Relaxed structures: GeSi2O6

In GeSi2O6, every Ge atom was replaced by Ti, Zr, Sn or Hf. Each began in the structure of GeSi2O6, and the atoms and the lattice relaxed within its symmetry.

ZrSi2O6 (C2), held on the lattice of GeSi2O6, relaxed in PBE (VASP):
{"group": "C2", "cell": {"a": 8.807, "b": 5.006, "c": 5.576, "beta": 90.69}, "sites": [["O", "4c", 0.0549, 0.6846, 0.235], ["O", "4c", 0.1619, 0.2213, 0.6289], ["O", "4c", 0.2214, 0.0946, 0.0803], ["Si", "4c", 0.2213, 0.7753, 0.1472], ["Zr", "2b", 0, 0.4484, 0.5]]}
